Crystal record: K2Mg2SbAs (Imma)

K2Mg2SbAs was derived from KMgBi (P4/nmm) by replacing Bi by As, then replacing 50% of the As by Sb in an ordered pattern.

Structure relaxed by PBEsol in the program VASP. Also run on that structure: the hybrid HSE06 (VASP). Relaxed separately: the machine-learned potential SevenNet-l3i5 and r2SCAN (VASP).

Computing times, on virtual CPUs of a shared Intel Xeon server
Method | k-points | One run
PBEsol (VASP) | 4×4×4 | 2.8 min on 1 CPU
r2SCAN (VASP) | 4×4×4 | 3.9 min on 2 CPUs
HSE06 (VASP) | 2×2×2 | 4.4 min on 1 CPU
SevenNet-l3i5 | n/a | under 1 s on 1 CPU
One run is the wall time to compute the 12-atom cell from scratch, at fixed geometry with those k-points, plus any analysis of its bands, orbitals and charges, which differs between methods.

Orthorhombic, Imma (No. 74), with a = 6.573 Å, b = 6.616 Å, c = 16.018 Å
Mg 8g (1/4, 0.011, 1/4)
K 4e (0, 1/4, 0.0756), 4e (0, 1/4, 0.5712)
Sb 4e (0, 3/4, 0.1461)
As 4e (0, 1/4, 0.3426)

Property | PBEsol | HSE06 | SevenNet-l3i5 | r2SCAN
Band gap (eV) | 1.23 | 2.02 | n/a | 1.79
Formation energy (eV/atom) | −0.627 | n/a | −0.640 | −0.789
Volume per atom (Å³) | 29.02 | n/a | 30.46 | 29.51
Bulk modulus (GPa) | 25 | n/a | 23 | n/a
Harmonic-mean electron mass (m_e) | 0.139 | n/a | n/a | 0.176
Shear modulus (GPa) | 16 | n/a | 12 | n/a
Debye temperature from elasticity (K) | 247 | n/a | 214 | n/a

In PBEsol the gap is nearly direct in this ordered cell; the valence edge is mainly Sb p and As p; the conduction edge is mainly Sb s and As s.

At 0 K, PBEsol finds no imaginary vibration at the zone centre. Its PBEsol energy of mixing from KMgAs and KMgSb in the P4/nmm structure is +9 meV/atom.